Orthorhombic Nb2Ga3 from first principles

This crystal was built from Nb2B3 (Cmcm) by replacing B by Ga.

Method
VASP relaxed the cell in r2SCAN, with PBE PAW potentials (Ga_d, Nb_sv), a 520 eV cutoff, Gaussian smearing of 0.1 eV.

Computing times, on virtual CPUs of a shared AMD EPYC server
Method | k-points | One run
r2SCAN (VASP) | 9×8×8 | not given
r2SCAN (GPAW) | 9×8×8 | 8.8 min on 8 CPUs
OFR2 (VASP) | 9×8×8 | not given
PBEsol+DMFT (w2dynamics) | 10×10×10 | not given
One run is the wall time to compute the 10-atom cell from scratch, at fixed geometry with those k-points, plus any analysis of its bands, orbitals and charges, which differs between methods. DMFT's k-points and times are for primitive cells, which can have fewer atoms, and one run covers its bands and all the iterations of its loop.

The cell's proportions changed by 24% as it relaxed. A machine-learned potential finds that this structure, once disturbed, distorts and gains at least 174 meV per atom. The density of states is a broadened average over interpolated bands, and can be 20% or more from the value at the Fermi level itself.

Structure
The crystal is orthorhombic (Cmcm). Its primitive cell in POSCAR format:
Nb2Ga3
1.0
0 0 -3.9378
-3.407 0 0
-1.7035 12.1346 0
Ga Nb
6 4
Direct
0.75 0.6218 0.7565
0.25 0.3782 0.2435
0.75 0.5255 0.949
0.25 0.4745 0.051
0.75 0.3206 0.3587
0.25 0.6794 0.6413
0.75 0.9262 0.1476
0.25 0.0738 0.8524
0.75 0.212 0.576
0.25 0.788 0.424

Properties
Property | r2SCAN
Formation energy (eV/atom) | −0.195
Volume per atom (Å³) | 16.28
Density of states at E_F (states/eV per atom) | 0.44

It has no band gap in r2SCAN, and the states at the Fermi level are mainly Nb d. The machine-learned potential PET-MAD-S 1.6 has no result, as it relaxes the crystal to another structure. Dynamical mean-field theory (PBEsol+DMFT in w2dynamics; U = 3 eV and J = 0.48 eV on Nb d) describes the paramagnet at 600 K. Such results depend on U and J. The paramagnet is a Fermi liquid. It has a mass enhancement of 1.1 and no large unscreened d moment.